Relaxed structures: GaAl6P6As

In GaAl6P6As, every Ga atom was replaced by B or In. Each began in the structure of GaAl6P6As, and the atoms and the lattice relaxed within its symmetry.

GaAl6P6As (R3m), relaxed in HSE06 (our DFT code):
{"group": "R3m", "cell": {"a": 3.891, "c": 66.738}, "sites": [["Al", "3a", 0, 0, 0.0004], ["Al", "3a", 0, 0, 0.1421], ["Al", "3a", 0, 0, 0.2865], ["Al", "3a", 0, 0, 0.4282], ["Al", "3a", 0, 0, 0.5726], ["Al", "3a", 0, 0, 0.8559], ["As", "3a", 0, 0, 0.5359], ["Ga", "3a", 0, 0, 0.7143], ["P", "3a", 0, 0, 0.1065], ["P", "3a", 0, 0, 0.2509], ["P", "3a", 0, 0, 0.3927], ["P", "3a", 0, 0, 0.6787], ["P", "3a", 0, 0, 0.8204], ["P", "3a", 0, 0, 0.9649]]}

GaAl6P6As (R3m), relaxed in revPBE0 (our DFT code):
{"group": "R3m", "cell": {"a": 3.903, "c": 66.966}, "sites": [["Al", "3a", 0, 0, 0.1441], ["Al", "3a", 0, 0, 0.4274], ["Al", "3a", 0, 0, 0.5718], ["Al", "3a", 0, 0, 0.7135], ["Al", "3a", 0, 0, 0.8579], ["Al", "3a", 0, 0, 0.9996], ["As", "3a", 0, 0, 0.4641], ["Ga", "3a", 0, 0, 0.2857], ["P", "3a", 0, 0, 0.0351], ["P", "3a", 0, 0, 0.1796], ["P", "3a", 0, 0, 0.3213], ["P", "3a", 0, 0, 0.6073], ["P", "3a", 0, 0, 0.7491], ["P", "3a", 0, 0, 0.8935]]}

GaAl6P6As (R3m), relaxed in LDA (CP2K):
{"group": "R3m", "cell": {"a": 3.856, "c": 66.136}, "sites": [["Al", "3a", 0, 0, 0.0005], ["Al", "3a", 0, 0, 0.142], ["Al", "3a", 0, 0, 0.2866], ["Al", "3a", 0, 0, 0.4281], ["Al", "3a", 0, 0, 0.5726], ["Al", "3a", 0, 0, 0.8559], ["As", "3a", 0, 0, 0.5358], ["Ga", "3a", 0, 0, 0.7143], ["P", "3a", 0, 0, 0.1064], ["P", "3a", 0, 0, 0.251], ["P", "3a", 0, 0, 0.3926], ["P", "3a", 0, 0, 0.6788], ["P", "3a", 0, 0, 0.8204], ["P", "3a", 0, 0, 0.9649]]}

BAl6P6As (R3m), relaxed in PBEsol (our DFT code):
{"group": "R3m", "cell": {"a": 3.798, "c": 65.722}, "sites": [["Al", "3a", 0, 0, 0.0037], ["Al", "3a", 0, 0, 0.14], ["Al", "3a", 0, 0, 0.2885], ["Al", "3a", 0, 0, 0.4248], ["Al", "3a", 0, 0, 0.5732], ["Al", "3a", 0, 0, 0.8552], ["As", "3a", 0, 0, 0.5361], ["B", "3a", 0, 0, 0.713], ["P", "3a", 0, 0, 0.1041], ["P", "3a", 0, 0, 0.2525], ["P", "3a", 0, 0, 0.3888], ["P", "3a", 0, 0, 0.6831], ["P", "3a", 0, 0, 0.8193], ["P", "3a", 0, 0, 0.9678]]}

BAl6P6As (R3m), relaxed in revPBE0 (our DFT code):
{"group": "R3m", "cell": {"a": 3.816, "c": 65.946}, "sites": [["Al", "3a", 0, 0, 0.1448], ["Al", "3a", 0, 0, 0.4267], ["Al", "3a", 0, 0, 0.5751], ["Al", "3a", 0, 0, 0.7116], ["Al", "3a", 0, 0, 0.8599], ["Al", "3a", 0, 0, 0.9963], ["As", "3a", 0, 0, 0.4639], ["B", "3a", 0, 0, 0.2871], ["P", "3a", 0, 0, 0.0323], ["P", "3a", 0, 0, 0.1807], ["P", "3a", 0, 0, 0.317], ["P", "3a", 0, 0, 0.6111], ["P", "3a", 0, 0, 0.7475], ["P", "3a", 0, 0, 0.8959]]}

BAl6P6As (R3m), relaxed in LDA (CP2K):
{"group": "R3m", "cell": {"a": 3.77, "c": 65.188}, "sites": [["Al", "3a", 0, 0, 0.0037], ["Al", "3a", 0, 0, 0.14], ["Al", "3a", 0, 0, 0.2884], ["Al", "3a", 0, 0, 0.4249], ["Al", "3a", 0, 0, 0.5732], ["Al", "3a", 0, 0, 0.8552], ["As", "3a", 0, 0, 0.5361], ["B", "3a", 0, 0, 0.713], ["P", "3a", 0, 0, 0.1041], ["P", "3a", 0, 0, 0.2525], ["P", "3a", 0, 0, 0.3888], ["P", "3a", 0, 0, 0.683], ["P", "3a", 0, 0, 0.8193], ["P", "3a", 0, 0, 0.9677]]}

InAl6P6As (R3m), relaxed in PBEsol (our DFT code):
{"group": "R3m", "cell": {"a": 3.928, "c": 67.413}, "sites": [["Al", "3a", 0, 0, 0.1433], ["Al", "3a", 0, 0, 0.2853], ["Al", "3a", 0, 0, 0.4302], ["Al", "3a", 0, 0, 0.5722], ["Al", "3a", 0, 0, 0.8564], ["Al", "3a", 0, 0, 0.9985], ["As", "3a", 0, 0, 0.5359], ["In", "3a", 0, 0, 0.7139], ["P", "3a", 0, 0, 0.1081], ["P", "3a", 0, 0, 0.2501], ["P", "3a", 0, 0, 0.3953], ["P", "3a", 0, 0, 0.6763], ["P", "3a", 0, 0, 0.8212], ["P", "3a", 0, 0, 0.9633]]}

InAl6P6As (R3m), relaxed in r2SCAN (our DFT code):
{"group": "R3m", "cell": {"a": 3.935, "c": 67.569}, "sites": [["Al", "3a", 0, 0, 0.1433], ["Al", "3a", 0, 0, 0.2852], ["Al", "3a", 0, 0, 0.4303], ["Al", "3a", 0, 0, 0.5721], ["Al", "3a", 0, 0, 0.8564], ["Al", "3a", 0, 0, 0.9984], ["As", "3a", 0, 0, 0.5358], ["In", "3a", 0, 0, 0.714], ["P", "3a", 0, 0, 0.1082], ["P", "3a", 0, 0, 0.2501], ["P", "3a", 0, 0, 0.3954], ["P", "3a", 0, 0, 0.6762], ["P", "3a", 0, 0, 0.8213], ["P", "3a", 0, 0, 0.9632]]}

InAl6P6As (R3m), relaxed in revPBE0 (our DFT code):
{"group": "R3m", "cell": {"a": 3.946, "c": 67.77}, "sites": [["Al", "3a", 0, 0, 0.0016], ["Al", "3a", 0, 0, 0.1436], ["Al", "3a", 0, 0, 0.4278], ["Al", "3a", 0, 0, 0.5697], ["Al", "3a", 0, 0, 0.7148], ["Al", "3a", 0, 0, 0.8567], ["As", "3a", 0, 0, 0.4642], ["In", "3a", 0, 0, 0.286], ["P", "3a", 0, 0, 0.0368], ["P", "3a", 0, 0, 0.1787], ["P", "3a", 0, 0, 0.3238], ["P", "3a", 0, 0, 0.6046], ["P", "3a", 0, 0, 0.7499], ["P", "3a", 0, 0, 0.8918]]}

InAl6P6As (R3m), relaxed in LDA (CP2K):
{"group": "R3m", "cell": {"a": 3.899, "c": 66.936}, "sites": [["Al", "3a", 0, 0, 0.1433], ["Al", "3a", 0, 0, 0.2853], ["Al", "3a", 0, 0, 0.4302], ["Al", "3a", 0, 0, 0.5722], ["Al", "3a", 0, 0, 0.8564], ["Al", "3a", 0, 0, 0.9984], ["As", "3a", 0, 0, 0.5358], ["In", "3a", 0, 0, 0.7139], ["P", "3a", 0, 0, 0.1081], ["P", "3a", 0, 0, 0.2501], ["P", "3a", 0, 0, 0.3954], ["P", "3a", 0, 0, 0.6762], ["P", "3a", 0, 0, 0.8213], ["P", "3a", 0, 0, 0.9633]]}

InAl6P6As (R3m), held on the lattice of GaAl6P6As, relaxed in HSE06 (our DFT code):
{"group": "R3m", "cell": {"a": 3.891, "c": 66.738}, "sites": [["Al", "3a", 0, 0, 0.0016], ["Al", "3a", 0, 0, 0.1436], ["Al", "3a", 0, 0, 0.4278], ["Al", "3a", 0, 0, 0.5697], ["Al", "3a", 0, 0, 0.7147], ["Al", "3a", 0, 0, 0.8567], ["As", "3a", 0, 0, 0.4641], ["In", "3a", 0, 0, 0.2861], ["P", "3a", 0, 0, 0.0368], ["P", "3a", 0, 0, 0.1787], ["P", "3a", 0, 0, 0.3238], ["P", "3a", 0, 0, 0.6046], ["P", "3a", 0, 0, 0.7499], ["P", "3a", 0, 0, 0.8918]]}

InAl6P6As (R3m), held on the lattice of GaAl6P6As, relaxed in PBEsol (our DFT code):
{"group": "R3m", "cell": {"a": 3.885, "c": 66.631}, "sites": [["Al", "3a", 0, 0, 0.0016], ["Al", "3a", 0, 0, 0.1436], ["Al", "3a", 0, 0, 0.4278], ["Al", "3a", 0, 0, 0.5697], ["Al", "3a", 0, 0, 0.7147], ["Al", "3a", 0, 0, 0.8567], ["As", "3a", 0, 0, 0.4641], ["In", "3a", 0, 0, 0.2862], ["P", "3a", 0, 0, 0.0368], ["P", "3a", 0, 0, 0.1788], ["P", "3a", 0, 0, 0.3238], ["P", "3a", 0, 0, 0.6046], ["P", "3a", 0, 0, 0.7499], ["P", "3a", 0, 0, 0.8919]]}

InAl6P6As (R3m), held on the lattice of GaAl6P6As, relaxed in r2SCAN (our DFT code):
{"group": "R3m", "cell": {"a": 3.891, "c": 66.728}, "sites": [["Al", "3a", 0, 0, 0.1434], ["Al", "3a", 0, 0, 0.2852], ["Al", "3a", 0, 0, 0.4304], ["Al", "3a", 0, 0, 0.5722], ["Al", "3a", 0, 0, 0.8564], ["Al", "3a", 0, 0, 0.9984], ["As", "3a", 0, 0, 0.5359], ["In", "3a", 0, 0, 0.7139], ["P", "3a", 0, 0, 0.1082], ["P", "3a", 0, 0, 0.25], ["P", "3a", 0, 0, 0.3955], ["P", "3a", 0, 0, 0.6761], ["P", "3a", 0, 0, 0.8213], ["P", "3a", 0, 0, 0.9632]]}

InAl6P6As (R3m), held on the lattice of GaAl6P6As, relaxed in revPBE0 (our DFT code):
{"group": "R3m", "cell": {"a": 3.903, "c": 66.966}, "sites": [["Al", "3a", 0, 0, 0.0016], ["Al", "3a", 0, 0, 0.1436], ["Al", "3a", 0, 0, 0.4278], ["Al", "3a", 0, 0, 0.5697], ["Al", "3a", 0, 0, 0.7147], ["Al", "3a", 0, 0, 0.8567], ["As", "3a", 0, 0, 0.4641], ["In", "3a", 0, 0, 0.2861], ["P", "3a", 0, 0, 0.0368], ["P", "3a", 0, 0, 0.1787], ["P", "3a", 0, 0, 0.3238], ["P", "3a", 0, 0, 0.6046], ["P", "3a", 0, 0, 0.7499], ["P", "3a", 0, 0, 0.8918]]}

InAl6P6As (R3m), held on the lattice of GaAl6P6As, relaxed in LDA (CP2K):
{"group": "R3m", "cell": {"a": 3.856, "c": 66.135}, "sites": [["Al", "3a", 0, 0, 0.1433], ["Al", "3a", 0, 0, 0.2853], ["Al", "3a", 0, 0, 0.4303], ["Al", "3a", 0, 0, 0.5722], ["Al", "3a", 0, 0, 0.8564], ["Al", "3a", 0, 0, 0.9984], ["As", "3a", 0, 0, 0.5359], ["In", "3a", 0, 0, 0.7138], ["P", "3a", 0, 0, 0.1081], ["P", "3a", 0, 0, 0.2501], ["P", "3a", 0, 0, 0.3955], ["P", "3a", 0, 0, 0.6761], ["P", "3a", 0, 0, 0.8213], ["P", "3a", 0, 0, 0.9632]]}
